Relaxed structures: TaNbP2

One point defect at a time was put into TaNbP2: P vacancy (site 6 of 6); P-on-Ta antisite (site 1 of 3); Ta interstitial. The perfect cell has 36 atoms. Its lattice was held, and the atoms relaxed.

A neutral P vacancy (site 6 of 6) in TaNbP2 (Cm), 36-atom cell, relaxed in r2SCAN:
35
Lattice="-7.592 -4.9935 0.0004 7.592 -4.9935 -0.0004 1.0042 4.9935 7.5257" pbc="T T T"
P 2.532 -6.685 0.008
P 2.532 -3.302 0.008
Nb -1.094 -4.994 1.265
Nb 6.495 -3.332 1.259
Nb -1.097 -1.662 1.259
P -2.929 -6.639 1.87
Ta 2.154 -4.994 1.882
P 4.68 -4.994 1.883
Ta -5.444 -3.312 1.9
P -2.929 -3.348 1.87
Ta 2.148 -1.682 1.9
P 0.35 -6.661 2.522
P 0.35 -3.326 2.522
P 0.378 0 2.483
Ta -3.29 -4.994 3.762
Ta 4.297 -3.333 3.757
Ta -3.294 -1.66 3.757
Ta -0.043 -4.994 4.393
P 2.488 -4.994 4.44
P -5.105 -3.321 4.385
P 2.487 -1.673 4.385
Ta -0.043 -1.648 4.388
Ta -0.043 1.648 4.388
P -1.857 -3.324 5.019
P 5.735 -1.669 5.018
P -1.883 0 5.04
Nb 2.1 -3.309 6.269
Nb 2.112 0 6.282
Nb 2.1 3.309 6.269
P 0.343 -4.994 6.895
Nb -2.24 -1.671 6.89
P 0.278 -1.673 6.898
Nb 5.341 0 6.898
Nb -2.24 1.671 6.89
P 0.278 1.673 6.898

A neutral P vacancy (site 6 of 6) in TaNbP2 (Cm), 36-atom cell, relaxed in PBEsol:
35
Lattice="-7.5232 -4.9683 0.0277 7.5232 -4.9683 -0.0277 0.968 4.9683 7.4609" pbc="T T T"
P 2.513 -6.646 -0.004
P 2.513 -3.29 -0.004
Nb 6.428 -3.313 1.222
Nb -1.095 -1.655 1.25
Nb -1.088 -4.968 1.256
P -2.901 -6.605 1.868
Ta 2.127 -4.968 1.857
P 4.637 -4.968 1.852
Ta -5.402 -3.307 1.89
P -2.901 -3.331 1.868
Ta 2.121 -1.662 1.862
P 0.341 -6.63 2.497
P 0.341 -3.307 2.497
P 0.356 0 2.468
Ta -3.275 -4.968 3.745
Ta 4.243 -3.315 3.708
Ta -3.28 -1.654 3.736
P 2.449 -1.665 4.342
Ta -0.062 -4.968 4.355
P 2.452 -4.968 4.395
P -5.074 -3.303 4.37
Ta -0.061 -1.642 4.352
Ta -0.061 1.642 4.352
P -1.857 -3.306 4.995
P 5.666 -1.663 4.967
P -1.877 0 5.006
Nb 2.058 -3.298 6.211
Nb 2.068 0 6.22
Nb 2.058 3.298 6.211
P 0.315 -4.968 6.843
Nb -2.254 -1.655 6.844
P 0.253 -1.664 6.844
Nb 5.269 0 6.823
Nb -2.254 1.655 6.844
P 0.253 1.664 6.844

A neutral P-on-Ta antisite (site 1 of 3) in TaNbP2 (Cm), 36-atom cell, relaxed in r2SCAN:
36
Lattice="-7.592 -4.9935 0.0004 7.592 -4.9935 -0.0004 1.0042 4.9935 7.5257" pbc="T T T"
P 2.56 -6.635 0.016
P -5.044 -4.994 0.004
P 2.56 -3.352 0.016
Nb -1.069 -8.319 1.272
Nb -1.061 -4.994 1.261
Nb -1.069 -1.668 1.272
Ta 2.18 -4.994 1.908
P 4.705 -4.994 1.889
Ta -5.427 -3.331 1.894
P -2.888 -3.298 1.892
Ta 2.165 -1.662 1.893
P 4.704 -1.696 1.891
P 0.356 -6.635 2.543
P 0.356 -3.352 2.543
P 0.341 0 2.532
P 3.715 0 3.268
Ta 4.328 -3.373 3.783
Ta -3.264 -1.621 3.784
Ta -0.019 -4.994 4.423
P 2.499 -4.994 4.413
P -5.101 -3.291 4.409
Ta -0.03 -1.681 4.415
P 2.491 -1.702 4.409
Ta -0.03 1.681 4.415
P -1.88 -3.314 4.988
P 5.712 -1.68 4.988
P -1.823 0 5.047
Nb 2.116 -3.326 6.297
Nb 2.108 0 6.304
Nb 2.116 3.326 6.297
Nb -2.218 -1.682 6.909
P 0.309 -1.665 6.917
Nb 5.38 0 6.915
P 7.908 0 6.923
Nb -2.218 1.682 6.909
P 0.309 1.665 6.917

A neutral P-on-Ta antisite (site 1 of 3) in TaNbP2 (Cm), 36-atom cell, relaxed in PBEsol:
36
Lattice="-7.5232 -4.9683 0.0277 7.5232 -4.9683 -0.0277 0.968 4.9683 7.4609" pbc="T T T"
P 2.538 -6.604 0.008
P -4.99 -4.968 0.024
P 2.538 -3.332 0.008
Nb -1.06 -4.968 1.248
Nb -1.064 -8.279 1.263
Nb -1.064 -1.658 1.263
Ta 2.151 -4.968 1.882
P 4.661 -4.968 1.852
Ta -5.381 -3.313 1.9
P -2.859 -3.282 1.891
Ta 2.142 -1.655 1.872
P 4.664 -1.686 1.863
P 0.346 -6.604 2.518
P 0.346 -3.333 2.518
P 0.334 0 2.515
P 3.709 0 3.254
Ta 4.269 -3.358 3.733
Ta -3.254 -1.61 3.761
Ta -0.041 -4.968 4.382
P 2.457 -4.968 4.375
P -5.062 -3.278 4.402
Ta -0.053 -1.676 4.376
P 2.461 -1.69 4.375
Ta -0.053 1.676 4.376
P -1.903 -3.321 4.941
P 5.62 -1.647 4.914
P -1.824 0 5.018
Nb 2.073 -3.311 6.238
Nb 2.06 0 6.243
Nb 2.073 3.311 6.238
Nb 5.3 0 6.837
P 7.812 0 6.841
Nb -2.227 -1.677 6.856
P 0.281 -1.663 6.861
Nb -2.227 1.677 6.856
P 0.281 1.663 6.861

A neutral Ta interstitial in TaNbP2 (Cm), 36-atom cell, relaxed in r2SCAN:
37
Lattice="-7.592 -4.9935 0.0004 7.592 -4.9935 -0.0004 1.0042 4.9935 7.5257" pbc="T T T"
P -5.101 -5.033 0.046
P 2.491 -3.289 0.045
P 2.605 -6.658 0.128
Nb -1.074 -8.249 1.331
Nb -1.074 -5.067 1.331
Nb -1.033 -1.665 1.285
P -3.067 -6.658 1.737
P 4.755 -5.075 1.938
Ta 2.216 -4.947 1.92
Ta -5.376 -3.375 1.92
P -2.837 -3.248 1.939
Ta 2.089 -1.665 1.917
P 0.586 -6.658 2.49
P 0.344 -3.342 2.571
P 0.344 0.013 2.571
P 6.068 -1.665 3.431
Ta -3.357 -4.881 3.659
Ta 4.235 -3.442 3.658
Ta -3.29 -1.665 3.82
Ta -0.034 -4.982 4.442
P 2.478 -5.007 4.44
Ta -0.039 -1.665 4.424
P 2.493 -1.665 4.387
Ta -0.034 1.653 4.442
P 2.478 1.678 4.44
P -1.837 -3.328 5.025
P -1.837 -0.001 5.025
Ta 4.842 -1.665 5.491
Nb 2.148 -3.301 6.307
Nb 2.148 -0.028 6.307
Nb 2.068 3.329 6.305
P 0.306 -4.966 6.941
Nb -2.245 -1.665 6.852
P 0.322 -1.665 6.914
P 0.306 1.637 6.941
Nb 5.416 0.222 7.08
Nb -2.176 1.442 7.081

A neutral Ta interstitial in TaNbP2 (Cm), 36-atom cell, relaxed in PBEsol:
37
Lattice="-7.5232 -4.9683 0.0277 7.5232 -4.9683 -0.0277 0.968 4.9683 7.4609" pbc="T T T"
P 2.467 -3.267 0.03
P 2.594 -6.624 0.125
P -5.056 -5.014 0.058
Nb -1.07 -8.207 1.324
Nb -1.07 -5.041 1.324
Nb -1.031 -1.656 1.272
P -3.058 -6.624 1.723
P 4.713 -5.05 1.907
Ta 2.19 -4.917 1.892
Ta -5.333 -3.364 1.919
P -2.811 -3.231 1.935
Ta 2.051 -1.656 1.89
P 0.582 -6.624 2.472
P 0.328 -3.328 2.55
P 0.328 0.015 2.55
P 5.999 -1.656 3.364
Ta -3.338 -4.861 3.645
Ta 4.185 -3.42 3.617
Ta -3.282 -1.656 3.798
P 2.454 -1.656 4.343
Ta -0.056 -4.956 4.41
P 2.438 -4.98 4.399
Ta -0.058 -1.656 4.384
Ta -0.056 1.644 4.41
P 2.438 1.668 4.399
P -1.84 -3.311 4.993
P -1.84 -0.001 4.993
Ta 4.797 -1.656 5.437
Nb 2.11 -3.279 6.248
Nb 2.11 -0.033 6.248
Nb 2.018 3.312 6.242
Nb -2.253 -1.656 6.795
P 0.286 -4.932 6.892
P 0.295 -1.656 6.86
P 0.286 1.619 6.892
Nb 5.339 0.233 7.003
Nb -2.184 1.423 7.031
